Computed properties of Fe6ZnGa (P2/m)

This crystal was modelled from Fe6ZnSi (P2/m; itself made from Fe3Ga by substitution) by replacing Si by Ga.

PBE: plane-wave DFT (VASP), gave the structure
MACE-MPA-0: machine-learned potential, relaxed for itself

Computing times, on virtual CPUs of a shared server
Method | k-points | One run
PBE (VASP) | 16×5×8 | 3.5 min on 12 CPUs
MACE-MPA-0 | n/a | under 1 s on 1 CPU
One run is the wall time to compute the 8-atom cell from scratch, at fixed geometry with those k-points, plus any analysis of its bands, orbitals and charges, which differs between methods.

The density of states is a broadened average over interpolated bands, and can be 20% or more from the value at the Fermi level itself. The spins were started parallel, and another order may lie lower.

The crystal is monoclinic (P2/m). Its primitive cell in fractional coordinates:
a, b, c = 2.525, 7.962, 4.984 Å; α, β, γ = 90°, 103.38°, 90°
Ga 0.5 0 0.5
Fe 0.2515 0.256 0.7497
Fe 0 0.5 0
Fe 0.2515 0.744 0.7497
Fe 0.7485 0.256 0.2503
Fe 0.5 0.5 0.5
Fe 0.7485 0.744 0.2503
Zn 0 0 0

Property | Method and value
Formation energy (eV/atom) | PBE gives 0.006, MACE-MPA-0 gives 0.010
Spin moment per atom (μB) | PBE gives 1.73
Volume per atom (Å³) | PBE gives 12.18, MACE-MPA-0 gives 12.45
Bulk modulus (GPa) | MACE-MPA-0 gives 154
Density of states at E_F (states/eV per atom) | PBE gives 0.69

It has no band gap in PBE, and the states at the Fermi level are mainly Fe d. Local-orbital LDA in the program CP2K disagrees on the volume per atom, giving 11.30 Å³.

At 0 K, MACE-MPA-0 finds no imaginary vibration in a supercell of 64 atoms.